Computed properties of HfTa3In8 (I4/mmm)

HfTa3In8 was built from HfIn2 (P4/mmm) by replacing 75% of the Hf by Ta in an ordered pattern.

Our DFT code relaxed the cell in r2SCAN, with our DFT code's soft PAW datasets, plane waves to 500 eV, Gaussian smearing of 0.1 eV. That geometry also served for all-electron LDA (FLEUR). A copy was also relaxed with PBEsol (our DFT code) and the machine-learned potential MACE-MPA-0.

Computing times, on virtual CPUs of a shared AMD EPYC server
Method | k-points | One run
r2SCAN (our DFT code) | 6×6×6 | 84 s on 1 CPU
PBEsol (our DFT code) | 6×6×6 | 53 s on 1 CPU
LDA (FLEUR) | 6×6×6 | not given
r2SCAN+SOC (our DFT code) | 6×6×6 | 2 min on 2 CPUs
HSE03 (our DFT code) | 6×6×6 | 50 s on 12 CPUs
MACE-MPA-0 | n/a | under 1 s on 1 CPU
One run is the wall time to compute the 12-atom cell from scratch, at fixed geometry with those k-points, plus any analysis of its bands, orbitals and charges, which differs between methods.

The density of states is a broadened average over interpolated bands, and can be 20% or more from the value at the Fermi level itself.

Tetragonal, I4/mmm (No. 139), with a = 6.007 Å, c = 14.526 Å
In 16m (0.249, 0.249, 0.1520)
Ta 2a (0, 0, 0), 4c (0, 1/2, 0)
Hf 2b (0, 0, 1/2)

Property | r2SCAN | PBEsol | MACE-MPA-0 | LDA
Formation energy (eV/atom) | −0.027 | 0.024 | 0.093 | n/a
Volume per atom (Å³) | 21.84 | 21.35 | 21.95 | n/a
Bulk modulus (GPa) | n/a | 102 | 102 | n/a
Density of states within 0.4 eV of E_F (states/eV per atom) | 0.42 | 0.44 | n/a | 0.46
Shear modulus (GPa) | n/a | 38 | 31 | n/a
Debye temperature from elasticity (K) | n/a | 229 | 206 | n/a

It has no band gap in r2SCAN, and the states at the Fermi level are mainly Ta d and In p. It has none in HSE03 either.

At 0 K, r2SCAN finds no imaginary vibration at the zone centre.